Tetragonal Pt2Cu2InSn from first principles

This crystal was derived from Pd2Cu2InSn (I4mm; itself made from CuAuSn by substitution) by replacing Pd by Pt.

How was it computed?
The geometry is from r2SCAN (our DFT code, 500 eV cutoff) under symmetry constraints. Values from the hybrid HSE06 (our DFT code), PBEsol (our DFT code) and the machine-learned potential MACE-MPA-0 follow a separate relaxation.

Computing times, on virtual CPUs of a shared AMD EPYC server
Method | k-points | One run
r2SCAN (our DFT code) | 9×9×9 | 91 s on 1 CPU
PBEsol (our DFT code) | 9×9×9 | 61 s on 1 CPU
r2SCAN (our DFT code, second run) | 9×9×9 | 66 s on 1 CPU
HSE06 (our DFT code) | 7×7×7 | 59 s on 6 CPUs
MACE-MPA-0 | n/a | under 1 s on 1 CPU
One run is the wall time to compute the 6-atom cell from scratch, at fixed geometry with those k-points, plus any analysis of its bands, orbitals and charges, which differs between methods.

HSE06 tends to make a metal's bands too wide and its moments too large, so a GGA is often nearer to measurement. The density of states is a broadened average over interpolated bands, and can be 20% or more from the value at the Fermi level itself.

Where are the atoms?
{"space_group": "I4mm (No. 107)", "abc_angstrom": [3.776, 3.776, 14.088], "angles": [90, 90, 90], "sites": [["Cu", "4b", 0, 0.5, 0.0015], ["Pt", "2a", 0, 0, 0.1277], ["Pt", "2a", 0, 0, 0.8739], ["In", "2a", 0, 0, 0.6736], ["Sn", "2a", 0, 0, 0.322]]}

What does the calculation predict?
Property | r2SCAN | HSE06 | PBEsol | MACE-MPA-0
Formation energy (eV/atom) | −0.343 | −0.418 | −0.315 | −0.334
Volume per atom (Å³) | 16.74 | 16.81 | 16.47 | 17.24
Bulk modulus (GPa) | n/a | n/a | 150 | 119
Density of states at E_F (states/eV per atom) | 0.33 | 0.28 | 0.35 | n/a
Shear modulus (GPa) | n/a | n/a | 45 | 39
Debye temperature from elasticity (K) | n/a | n/a | 249 | 233
Highest phonon at Γ (cm⁻¹) | 201 | 200 | 211 | 182

It has no band gap in r2SCAN. It has none in HSE06 either. VdW-DF2 in the program VASP disagrees on the volume per atom, giving 19.32 Å³.

What is known of its stability?
At 0 K, r2SCAN finds no imaginary vibration at the zone centre.